Relaxed structures: Hf5Co4Pd

One point defect at a time was put into Hf5Co4Pd: Pd-on-Hf antisite (site 1 of 3); Hf vacancy (site 3 of 3). The perfect cell has 40 atoms. Its lattice was held, and the atoms relaxed.

Hf5Co4Pd (P4/mmm), spin-polarized, relaxed in PBEsol:
{"group": "P4/mmm", "cell": {"a": 3.112, "c": 16.112}, "sites": [["Co", "2h", 0.5, 0.5, 0.0965], ["Co", "2h", 0.5, 0.5, 0.2896], ["Hf", "1a", 0, 0, 0], ["Hf", "2g", 0, 0, 0.1933], ["Hf", "2g", 0, 0, 0.3864], ["Pd", "1d", 0.5, 0.5, 0.5]]}

A neutral Pd-on-Hf antisite (site 1 of 3) in Hf5Co4Pd (P4/mmm), 40-atom cell, spin-polarized, relaxed in r2SCAN:
{"group": "I4/mmm", "cell": {"a": 6.358, "c": 32.423}, "sites": [["Co", "16m", 0.2401, 0.2401, 0.4507], ["Co", "16m", 0.2471, 0.2471, 0.1462], ["Hf", "2b", 0, 0, 0.5], ["Hf", "4c", 0, 0.5, 0], ["Hf", "4e", 0, 0, 0.0905], ["Hf", "4e", 0, 0, 0.1931], ["Hf", "4e", 0, 0, 0.305], ["Hf", "4e", 0, 0, 0.403], ["Hf", "8g", 0, 0.5, 0.0967], ["Hf", "8g", 0, 0.5, 0.1945], ["Pd", "2a", 0, 0, 0], ["Pd", "8f", 0.25, 0.25, 0.25]]}

A neutral Pd-on-Hf antisite (site 1 of 3) in Hf5Co4Pd (P4/mmm), 40-atom cell, spin-polarized, relaxed in PBEsol:
{"group": "I4/mmm", "cell": {"a": 6.225, "c": 32.225}, "sites": [["Co", "16m", 0.2381, 0.2381, 0.4513], ["Co", "16m", 0.2448, 0.2448, 0.1434], ["Hf", "2b", 0, 0, 0.5], ["Hf", "4c", 0, 0.5, 0], ["Hf", "4e", 0, 0, 0.0882], ["Hf", "4e", 0, 0, 0.191], ["Hf", "4e", 0, 0, 0.3067], ["Hf", "4e", 0, 0, 0.4026], ["Hf", "8g", 0, 0.5, 0.0958], ["Hf", "8g", 0, 0.5, 0.1924], ["Pd", "2a", 0, 0, 0], ["Pd", "8f", 0.25, 0.25, 0.25]]}

A neutral Hf vacancy (site 3 of 3) in Hf5Co4Pd (P4/mmm), 40-atom cell, spin-polarized, relaxed in r2SCAN:
{"group": "I4mm", "cell": {"a": 6.358, "c": 32.423}, "sites": [["Co", "8c", 0.2409, 0.2409, 0.6477], ["Co", "8c", 0.248, 0.248, 0.0499], ["Co", "8c", 0.2492, 0.2492, 0.8513], ["Co", "8c", 0.2498, 0.2498, 0.951], ["Hf", "2a", 0, 0, 0.0016], ["Hf", "2a", 0, 0, 0.1038], ["Hf", "2a", 0, 0, 0.3028], ["Hf", "2a", 0, 0, 0.4016], ["Hf", "2a", 0, 0, 0.5003], ["Hf", "2a", 0, 0, 0.5988], ["Hf", "2a", 0, 0, 0.696], ["Hf", "2a", 0, 0, 0.8022], ["Hf", "2a", 0, 0, 0.9019], ["Hf", "4b", 0, 0.5, 0.0004], ["Hf", "4b", 0, 0.5, 0.0987], ["Hf", "4b", 0, 0.5, 0.1952], ["Hf", "4b", 0, 0.5, 0.3035], ["Hf", "4b", 0, 0.5, 0.4019], ["Pd", "8c", 0.2472, 0.2472, 0.2496]]}

A neutral Hf vacancy (site 3 of 3) in Hf5Co4Pd (P4/mmm), 40-atom cell, spin-polarized, relaxed in PBEsol:
{"group": "I4mm", "cell": {"a": 6.225, "c": 32.225}, "sites": [["Co", "8c", 0.2326, 0.2326, 0.6446], ["Co", "8c", 0.2447, 0.2447, 0.0498], ["Co", "8c", 0.2482, 0.2482, 0.8545], ["Co", "8c", 0.2495, 0.2495, 0.9522], ["Hf", "2a", 0, 0, 0.0023], ["Hf", "2a", 0, 0, 0.1072], ["Hf", "2a", 0, 0, 0.3063], ["Hf", "2a", 0, 0, 0.4029], ["Hf", "2a", 0, 0, 0.5003], ["Hf", "2a", 0, 0, 0.5968], ["Hf", "2a", 0, 0, 0.6956], ["Hf", "2a", 0, 0, 0.8029], ["Hf", "2a", 0, 0, 0.9028], ["Hf", "4b", 0, 0.5, 0.0006], ["Hf", "4b", 0, 0.5, 0.0976], ["Hf", "4b", 0, 0.5, 0.1928], ["Hf", "4b", 0, 0.5, 0.3051], ["Hf", "4b", 0, 0.5, 0.4029], ["Pd", "8c", 0.2397, 0.2397, 0.2468]]}
